Ru2RhNiAl4 (P4mm)

Ru2RhNiAl4 was derived from Ru2PtNiAl4 (P4mm; itself made from NiAl by substitution) by replacing Pt by Rh.

The geometry is from r2SCAN (our DFT code, 500 eV cutoff) under symmetry constraints. Values from the hybrid HISS+SOC (our DFT code), PBEsol (our DFT code) and the machine-learned potential PET-OMat-S follow a separate relaxation.

Computing times, on virtual CPUs of a shared AMD EPYC server
Method | k-points | One run
r2SCAN (our DFT code) | 13×13×4 | 80 s on 1 CPU
PBEsol (our DFT code) | 13×13×4 | 50 s on 1 CPU
r2SCAN (our DFT code, second run) | 13×13×4 | 43 s on 1 CPU
TM (VASP) | 13×13×4 | not given
HISS+SOC (our DFT code) | 11×11×3 | 1.8 min on 16 CPUs
PET-OMat-S | n/a | under 1 s on 1 CPU
One run is the wall time to compute the 8-atom cell from scratch, at fixed geometry with those k-points, plus any analysis of its bands, orbitals and charges, which differs between methods.

The properties listed below are for a state with no moment on Ni. HISS+SOC tends to make a metal's bands too wide and its moments too large, so a GGA is often nearer to measurement. HISS is a doubly range-separated hybrid on PBE, with exact exchange only at middle range. The density of states is a broadened average over interpolated bands, and can be 20% or more from the value at the Fermi level itself.

Property | r2SCAN | HISS+SOC | PBEsol | PET-OMat-S
Formation energy (eV/atom) | −0.842 | n/a | −0.774 | −0.772
Volume per atom (Å³) | 12.91 | 12.69 | 12.84 | 13.20
Bulk modulus (GPa) | 205 | n/a | 203 | 181
Density of states at E_F (states/eV per atom) | 0.42 | 0.21 | 0.48 | n/a
Shear modulus (GPa) | 117 | n/a | 111 | 100
Debye temperature from elasticity (K) | 554 | n/a | 539 | 514
Highest phonon at Γ (cm⁻¹) | n/a | n/a | 392 | 374

It has no band gap in r2SCAN. It has none in HISS+SOC either.

At 0 K, PBEsol finds no imaginary vibration at the zone centre.

The crystal is tetragonal, P4mm (No. 99), with a = 2.976 Å, c = 11.657 Å. Its sites are Al 1b (1/2, 1/2, 0.1184), 1b (1/2, 1/2, 0.3772), 1b (1/2, 1/2, 0.6279), 1b (1/2, 1/2, 0.8770); Ni 1a (0, 0, 0.0009); Ru 1a (0, 0, 0.4992), 1a (0, 0, 0.7577); Rh 1a (0, 0, 0.2418).